Relaxed structures: Sc5InN6

In Sc5InN6, every Sc atom was replaced by Al, Ga or Y. Each began in the structure of Sc5InN6, and the atoms and the lattice relaxed within its symmetry.

Al5InN6 (C2/m), relaxed in PBEsol (VASP):
{"group": "C2/m", "cell": {"a": 9.747, "b": 2.932, "c": 8.402, "beta": 115.0}, "sites": [["Al", "2b", 0, 0.5, 0], ["Al", "4i", 0.1644, 0, 0.3204], ["Al", "4i", 0.1707, 0, 0.8419], ["In", "2d", 0, 0.5, 0.5], ["N", "4i", 0.002, 0.5, 0.7651], ["N", "4i", 0.1664, 0, 0.0792], ["N", "4i", 0.1866, 0, 0.6011]]}

Ga5InN6 (C2/m), relaxed in PBEsol (VASP):
{"group": "C2/m", "cell": {"a": 10.076, "b": 3.03, "c": 8.699, "beta": 114.97}, "sites": [["Ga", "2b", 0, 0.5, 0], ["Ga", "4i", 0.1655, 0, 0.3183], ["Ga", "4i", 0.1696, 0, 0.8406], ["In", "2d", 0, 0.5, 0.5], ["N", "4i", 0.004, 0.5, 0.2434], ["N", "4i", 0.164, 0, 0.0733], ["N", "4i", 0.183, 0, 0.6066]]}

Y5InN6 (C2/m), relaxed in PBEsol (VASP):
{"group": "C2/m", "cell": {"a": 11.272, "b": 3.421, "c": 9.674, "beta": 115.43}, "sites": [["In", "2d", 0, 0.5, 0.5], ["N", "4i", 0.0017, 0.5, 0.2469], ["N", "4i", 0.1673, 0, 0.5833], ["N", "4i", 0.1685, 0, 0.085], ["Y", "2b", 0, 0.5, 0], ["Y", "4i", 0.165, 0, 0.8302], ["Y", "4i", 0.1671, 0, 0.3352]]}

Y5InN6 (C2/m), held on the lattice of Sc5InN6, relaxed in PBEsol (VASP):
{"group": "C2/m", "cell": {"a": 10.539, "b": 3.192, "c": 9.018, "beta": 115.31}, "sites": [["In", "2d", 0, 0.5, 0.5], ["N", "4i", 0.0029, 0.5, 0.2487], ["N", "4i", 0.1654, 0, 0.5827], ["N", "4i", 0.1691, 0, 0.0846], ["Y", "2b", 0, 0.5, 0], ["Y", "4i", 0.1634, 0, 0.8298], ["Y", "4i", 0.1689, 0, 0.3359]]}
